Computed properties of Zr3Pt2 (P-3m1)

Zr3Pt2 was derived from Sc3Pt2 (P-3m1) by replacing Sc by Zr.

Structure relaxed by r2SCAN in our DFT code. Relaxed separately: the hybrid HSE06 (our DFT code), PBEsol (our DFT code) and the machine-learned potential PET-MAD-S 1.6.

Computing times, on virtual CPUs of a shared AMD EPYC server
Method | k-points | One run
r2SCAN (our DFT code) | 10×10×7 | 35 s on 1 CPU
r2SCAN (VASP) | 10×10×7 | not given
PBEsol (our DFT code) | 10×10×7 | 24 s on 1 CPU
rSCAN (VASP) | 10×10×7 | not given
MS-B86bl (VASP) | 10×10×7 | not given
HSE06 (our DFT code) | 8×8×6 | 42 s on 4 CPUs
PET-MAD-S 1.6 | n/a | under 1 s on 1 CPU
One run is the wall time to compute the 5-atom cell from scratch, at fixed geometry with those k-points, plus any analysis of its bands, orbitals and charges, which differs between methods.

HSE06 tends to make a metal's bands too wide and its moments too large, so a GGA is often nearer to measurement. The density of states is a broadened average over interpolated bands, and can be 20% or more from the value at the Fermi level itself.

Property | r2SCAN | HSE06 | PBEsol | PET-MAD-S 1.6
Formation energy (eV/atom) | −0.775 | −0.775 | −0.671 | −0.790
Volume per atom (Å³) | 21.65 | 21.57 | 20.88 | 21.10
Bulk modulus (GPa) | n/a | n/a | 135 | 141
Density of states at E_F (states/eV per atom) | 0.95 | 0.77 | 1.12 | n/a
Shear modulus (GPa) | n/a | n/a | 8 | 14
Highest phonon at Γ (cm⁻¹) | 181 | 184 | 176 | 185

It has no band gap in r2SCAN, and the states at the Fermi level are mainly Zr d. It has none in HSE06 either.

At 0 K, r2SCAN finds no imaginary vibration at the zone centre.

data_Zr3Pt2
_symmetry_space_group_name_H-M 'P-3m1'
_symmetry_Int_Tables_number 164
_cell_length_a 4.548
_cell_length_b 4.548
_cell_length_c 6.042
_cell_angle_alpha 90
_cell_angle_beta 90
_cell_angle_gamma 120
loop_
_atom_site_label
_atom_site_fract_x
_atom_site_fract_y
_atom_site_fract_z
Zr1 0 0 0
Zr2 0.3333 0.6667 0.3311
Pt1 0.6667 0.3333 0.2161